Crystal record: Hf2NbSb (Ama2)

This crystal was modelled from Ti2NbSb (Ama2) by replacing Ti by Hf.

The geometry is from r2SCAN (VASP, 450 eV cutoff) under symmetry constraints. Single-point runs followed with the hybrid HSE06 (VASP). Values from PBEsol (VASP) and the machine-learned potential PET-OMAD-S follow a separate relaxation.

Computing times, on virtual CPUs of a shared AMD EPYC server
Method | k-points | One run
r2SCAN (VASP) | 8×8×8 | not given
r2SCAN (GPAW) | 8×8×8 | 5.3 min on 8 CPUs
PBEsol (VASP) | 8×8×8 | not given
LAK (VASP) | 8×8×8 | not given
v2-sregTM (VASP) | 8×8×8 | not given
HSE06 (VASP) | 6×6×6 | not given
PET-OMAD-S | n/a | under 1 s on 1 CPU
One run is the wall time to compute the 8-atom cell from scratch, at fixed geometry with those k-points, plus any analysis of its bands, orbitals and charges, which differs between methods. HSE06 (VASP) takes its exact exchange from every second k-point along each axis.

HSE06 tends to make a metal's bands too wide and its moments too large, so a GGA is often nearer to measurement. The density of states is a broadened average over interpolated bands, and can be 20% or more from the value at the Fermi level itself.

The crystal is orthorhombic, Ama2 (No. 40), with a = 5.479 Å, b = 7.622 Å, c = 7.766 Å. Its sites are Hf 4a (0, 0, 0.995), 4b (1/4, 0.372, 0.113); Nb 4b (1/4, 0.129, 0.368); Sb 4b (3/4, 0.248, 0.243).

Method | Formation energy (eV/atom) | Volume per atom (Å³) | Bulk modulus (GPa) | Density of states at E_F (states/eV per atom)
r2SCAN | −0.289 | 20.27 | n/a | 1.08
HSE06 | n/a | n/a | n/a | 0.80
PBEsol | −0.289 | 19.76 | n/a | 1.16
PET-OMAD-S | −0.314 | 19.79 | 125 | n/a

It has no band gap in r2SCAN, and the states at the Fermi level are mainly Hf d and Nb d. It has none in HSE06 either.

At 0 K, PET-OMAD-S finds no imaginary vibration in a supercell of 64 atoms.